Computed properties of La4As (Pm-3m)

La4As was derived from Ba4As (Pm-3m) by replacing Ba by La.

We optimised the atoms and lattice with plane-wave r2SCAN in our DFT code, keeping the symmetry. For comparison we relaxed it with the hybrid HSE06 (our DFT code), PBEsol (our DFT code) and the hybrid HISS+SOC (our DFT code).

Computing times, on virtual CPUs of a shared AMD EPYC server
Method | k-points | One run
r2SCAN (our DFT code) | 6×6×6 | 26 s on 1 CPU
PBEsol (our DFT code) | 6×6×6 | 14 s on 1 CPU
LAK (VASP) | 6×6×6 | not given
HSE06 (our DFT code) | 5×5×5 | 43 s on 2 CPUs
HISS+SOC (our DFT code) | 5×5×5 | 87 s on 8 CPUs
One run is the wall time to compute the 5-atom cell from scratch, at fixed geometry with those k-points, plus any analysis of its bands, orbitals and charges, which differs between methods.

A machine-learned potential finds that this structure, once disturbed, distorts and gains at least 12 meV per atom. HSE06 tends to make a metal's bands too wide and its moments too large, so a GGA is often nearer to measurement. HISS+SOC tends to make a metal's bands too wide and its moments too large, so a GGA is often nearer to measurement. HISS is a doubly range-separated hybrid on PBE, with exact exchange only at middle range. The density of states is a broadened average over interpolated bands, and can be 20% or more from the value at the Fermi level itself.

{"space_group": "Pm-3m (No. 221)", "abc_angstrom": [5.855, 5.855, 5.855], "angles": [90, 90, 90], "sites": [["As", "1b", 0.5, 0.5, 0.5], ["La", "1a", 0, 0, 0], ["La", "3c", 0, 0.5, 0.5]]}

Property | r2SCAN | HSE06 | PBEsol | HISS+SOC
Formation energy (eV/atom) | −0.463 | −0.487 | −0.310 | n/a
Volume per atom (Å³) | 40.14 | 40.11 | 37.91 | 40.48
Bulk modulus (GPa) | n/a | 40 | 42 | n/a
Density of states at E_F (states/eV per atom) | 1.86 | 1.44 | 1.88 | 1.46
Shear modulus (GPa) | n/a | 15 | 14 | n/a
Debye temperature from elasticity (K) | n/a | 166 | 159 | n/a
Highest phonon at Γ (cm⁻¹) | n/a | 201 | 214 | n/a

It has no band gap in r2SCAN, and the states at the Fermi level are mainly La d. It has none in HSE06 or HISS+SOC either.

At 0 K, PBEsol finds no imaginary vibration at the zone centre.